Relaxed structures: C10H6O6

Hydrostatic pressure was applied to C10H6O6. The atoms and the lattice relaxed at each pressure.

C10H6O6 (C2/c), relaxed in HSE06+D3 (VASP):
{"group": "C2/c", "cell": {"a": 13.096, "b": 6.612, "c": 10.331, "beta": 94.72}, "sites": [["C", "8f", 0.0459, 0.435, 0.7162], ["C", "8f", 0.0522, 0.2341, 0.0875], ["C", "8f", 0.0911, 0.4268, 0.1397], ["C", "8f", 0.1847, 0.4844, 0.6063], ["C", "8f", 0.1892, 0.2997, 0.6621], ["H", "8f", 0.0646, 0.0616, 0.4397], ["H", "8f", 0.2399, 0.4476, 0.0479], ["H", "8f", 0.2436, 0.1776, 0.6637], ["O", "8f", 0.0423, 0.1889, 0.3915], ["O", "8f", 0.1053, 0.2675, 0.7285], ["O", "8f", 0.1061, 0.1264, 0.0232]]}

C10H6O6 (C2/c), relaxed in r2SCAN+D3(BJ) (our DFT code):
{"group": "C2/c", "cell": {"a": 12.909, "b": 6.656, "c": 10.103, "beta": 96.71}, "sites": [["C", "8f", 0.0456, 0.4305, 0.7158], ["C", "8f", 0.0529, 0.2356, 0.0893], ["C", "8f", 0.0919, 0.4292, 0.1411], ["C", "8f", 0.1855, 0.4813, 0.6065], ["C", "8f", 0.1892, 0.2942, 0.659], ["H", "8f", 0.064, 0.0608, 0.4397], ["H", "8f", 0.2408, 0.4493, 0.0488], ["H", "8f", 0.2428, 0.1708, 0.6582], ["O", "8f", 0.0426, 0.1889, 0.3903], ["O", "8f", 0.1044, 0.2604, 0.7251], ["O", "8f", 0.1074, 0.1283, 0.0255]]}

C10H6O6 (C2/c), relaxed in BEEF-vdW (VASP):
{"group": "C2/c", "cell": {"a": 13.365, "b": 6.678, "c": 10.828, "beta": 93.79}, "sites": [["C", "8f", 0.045, 0.4367, 0.7169], ["C", "8f", 0.0523, 0.2376, 0.0889], ["C", "8f", 0.0899, 0.428, 0.1409], ["C", "8f", 0.1818, 0.4821, 0.6078], ["C", "8f", 0.1867, 0.2995, 0.6629], ["H", "8f", 0.0616, 0.0655, 0.4335], ["H", "8f", 0.2353, 0.4524, 0.0496], ["H", "8f", 0.2396, 0.1782, 0.6643], ["O", "8f", 0.0415, 0.1901, 0.3874], ["O", "8f", 0.1038, 0.268, 0.7295], ["O", "8f", 0.1045, 0.1328, 0.0235]]}

C10H6O6 (C2/c), relaxed in r2SCAN+D4 (our DFT code):
{"group": "C2/c", "cell": {"a": 12.951, "b": 6.643, "c": 10.124, "beta": 96.4}, "sites": [["C", "8f", 0.0455, 0.4302, 0.7158], ["C", "8f", 0.0528, 0.2358, 0.0891], ["C", "8f", 0.0917, 0.4295, 0.141], ["C", "8f", 0.1851, 0.4811, 0.6065], ["C", "8f", 0.1887, 0.294, 0.6593], ["H", "8f", 0.0639, 0.061, 0.4395], ["H", "8f", 0.2405, 0.4497, 0.0487], ["H", "8f", 0.2423, 0.1706, 0.6587], ["O", "8f", 0.0424, 0.1892, 0.3902], ["O", "8f", 0.1042, 0.2601, 0.7254], ["O", "8f", 0.107, 0.1284, 0.0249]]}

C10H6O6 (C2/c), at 1.5 GPa, relaxed in HSE06+D3 (VASP):
{"group": "C2/c", "cell": {"a": 12.656, "b": 6.449, "c": 10.072, "beta": 96.55}, "sites": [["C", "8f", 0.0469, 0.4155, 0.7161], ["C", "8f", 0.0526, 0.2414, 0.0885], ["C", "8f", 0.0927, 0.4404, 0.1404], ["C", "8f", 0.1887, 0.4696, 0.606], ["C", "8f", 0.1939, 0.2783, 0.6604], ["H", "8f", 0.0661, 0.0582, 0.4379], ["H", "8f", 0.2446, 0.4575, 0.0479], ["H", "8f", 0.2499, 0.1532, 0.6604], ["O", "8f", 0.0434, 0.1907, 0.389], ["O", "8f", 0.1078, 0.1335, 0.022], ["O", "8f", 0.108, 0.2429, 0.7269]]}

C10H6O6 (C2/c), at 1.5 GPa, relaxed in BEEF-vdW (VASP):
{"group": "C2/c", "cell": {"a": 12.867, "b": 6.469, "c": 10.572, "beta": 95.57}, "sites": [["C", "8f", 0.0463, 0.4149, 0.717], ["C", "8f", 0.0527, 0.2464, 0.089], ["C", "8f", 0.0918, 0.4437, 0.1412], ["C", "8f", 0.1864, 0.4643, 0.6076], ["C", "8f", 0.1922, 0.2746, 0.6622], ["H", "8f", 0.0636, 0.0628, 0.4328], ["H", "8f", 0.2408, 0.4654, 0.0496], ["H", "8f", 0.247, 0.1497, 0.6628], ["O", "8f", 0.0431, 0.1933, 0.386], ["O", "8f", 0.1061, 0.1407, 0.0214], ["O", "8f", 0.1071, 0.2403, 0.7289]]}

C10H6O6 (C2/c), at 1.5 GPa, relaxed in r2SCAN+D4 (our DFT code):
{"group": "C2/c", "cell": {"a": 12.527, "b": 6.463, "c": 9.929, "beta": 97.89}, "sites": [["C", "8f", 0.0466, 0.4108, 0.7159], ["C", "8f", 0.0531, 0.2435, 0.0896], ["C", "8f", 0.0933, 0.4432, 0.1415], ["C", "8f", 0.1894, 0.4664, 0.6065], ["C", "8f", 0.1939, 0.2731, 0.6584], ["H", "8f", 0.0656, 0.0584, 0.4384], ["H", "8f", 0.2455, 0.4595, 0.0492], ["H", "8f", 0.2493, 0.147, 0.6567], ["O", "8f", 0.0439, 0.1919, 0.3885], ["O", "8f", 0.1073, 0.236, 0.7244], ["O", "8f", 0.1086, 0.1356, 0.0234]]}

C10H6O6 (C2/c), at 3 GPa, relaxed in HSE06+D3 (VASP):
{"group": "C2/c", "cell": {"a": 12.409, "b": 6.379, "c": 9.853, "beta": 97.77}, "sites": [["C", "8f", 0.0475, 0.4056, 0.7162], ["C", "8f", 0.0529, 0.2451, 0.0889], ["C", "8f", 0.0937, 0.447, 0.1409], ["C", "8f", 0.1912, 0.4634, 0.6059], ["C", "8f", 0.1969, 0.2689, 0.6596], ["H", "8f", 0.0672, 0.0565, 0.438], ["H", "8f", 0.2464, 0.3573, 0.3418], ["H", "8f", 0.2474, 0.4606, 0.048], ["O", "8f", 0.0442, 0.1919, 0.3885], ["O", "8f", 0.1092, 0.1368, 0.0216], ["O", "8f", 0.1098, 0.2311, 0.7262]]}

C10H6O6 (C2/c), at 3 GPa, relaxed in BEEF-vdW (VASP):
{"group": "C2/c", "cell": {"a": 12.587, "b": 6.413, "c": 10.275, "beta": 97.09}, "sites": [["C", "8f", 0.0469, 0.4056, 0.717], ["C", "8f", 0.053, 0.2496, 0.0891], ["C", "8f", 0.0929, 0.4498, 0.1414], ["C", "8f", 0.1891, 0.4585, 0.6072], ["C", "8f", 0.1953, 0.2657, 0.6612], ["H", "8f", 0.0647, 0.0611, 0.4336], ["H", "8f", 0.2439, 0.4681, 0.0494], ["H", "8f", 0.2489, 0.3604, 0.339], ["O", "8f", 0.044, 0.1946, 0.3862], ["O", "8f", 0.1077, 0.1433, 0.0209], ["O", "8f", 0.1088, 0.2289, 0.728]]}

C10H6O6 (C2/c), at 3 GPa, relaxed in r2SCAN+D4 (our DFT code):
{"group": "C2/c", "cell": {"a": 12.282, "b": 6.376, "c": 9.781, "beta": 98.88}, "sites": [["C", "8f", 0.0472, 0.4008, 0.716], ["C", "8f", 0.0532, 0.2473, 0.0898], ["C", "8f", 0.0942, 0.4501, 0.1418], ["C", "8f", 0.1918, 0.4595, 0.6064], ["C", "8f", 0.197, 0.2629, 0.6578], ["H", "8f", 0.0667, 0.0562, 0.4382], ["H", "8f", 0.2467, 0.3646, 0.3448], ["H", "8f", 0.2483, 0.4634, 0.0493], ["O", "8f", 0.0448, 0.1927, 0.3878], ["O", "8f", 0.1091, 0.2236, 0.7238], ["O", "8f", 0.1097, 0.1393, 0.0224]]}

C10H6O6 (C2/c), at 6 GPa, relaxed in HSE06+D3 (VASP) (doubtful: two programs disagree under rVV10):
{"group": "C2/c", "cell": {"a": 12.088, "b": 6.368, "c": 9.464, "beta": 100.07}, "sites": [["C", "8f", 0.0482, 0.3988, 0.7162], ["C", "8f", 0.0536, 0.2464, 0.0907], ["C", "8f", 0.0947, 0.451, 0.1415], ["C", "8f", 0.194, 0.4612, 0.6059], ["C", "8f", 0.2008, 0.2649, 0.6588], ["H", "8f", 0.0692, 0.0538, 0.4408], ["H", "8f", 0.2414, 0.3612, 0.3447], ["H", "8f", 0.2498, 0.0403, 0.9524], ["O", "8f", 0.0458, 0.1919, 0.3898], ["O", "8f", 0.1122, 0.224, 0.7254], ["O", "8f", 0.1128, 0.1361, 0.0263]]}

C10H6O6 (C2/c), at 6 GPa, relaxed in BEEF-vdW (VASP):
{"group": "C2/c", "cell": {"a": 12.182, "b": 6.309, "c": 9.946, "beta": 99.09}, "sites": [["C", "8f", 0.0478, 0.3923, 0.7168], ["C", "8f", 0.0534, 0.2539, 0.0894], ["C", "8f", 0.0943, 0.4588, 0.1414], ["C", "8f", 0.1927, 0.4495, 0.6064], ["C", "8f", 0.1998, 0.2522, 0.6596], ["H", "8f", 0.0666, 0.0575, 0.4346], ["H", "8f", 0.2431, 0.3757, 0.3421], ["H", "8f", 0.2479, 0.4728, 0.0487], ["O", "8f", 0.0454, 0.1954, 0.3861], ["O", "8f", 0.1101, 0.1465, 0.0208], ["O", "8f", 0.1114, 0.2125, 0.7267]]}

C10H6O6 (C2/c), at 6 GPa, relaxed in r2SCAN+D4 (our DFT code):
{"group": "C2/c", "cell": {"a": 12.012, "b": 6.355, "c": 9.409, "beta": 100.71}, "sites": [["C", "8f", 0.0479, 0.3944, 0.716], ["C", "8f", 0.0537, 0.2483, 0.0911], ["C", "8f", 0.0952, 0.4532, 0.1425], ["C", "8f", 0.1945, 0.4588, 0.6064], ["C", "8f", 0.2005, 0.2602, 0.6567], ["H", "8f", 0.0686, 0.0533, 0.4411], ["H", "8f", 0.2424, 0.3671, 0.3486], ["H", "8f", 0.2489, 0.0396, 0.9506], ["O", "8f", 0.0463, 0.1926, 0.3892], ["O", "8f", 0.1112, 0.217, 0.7227], ["O", "8f", 0.1129, 0.1386, 0.0256]]}
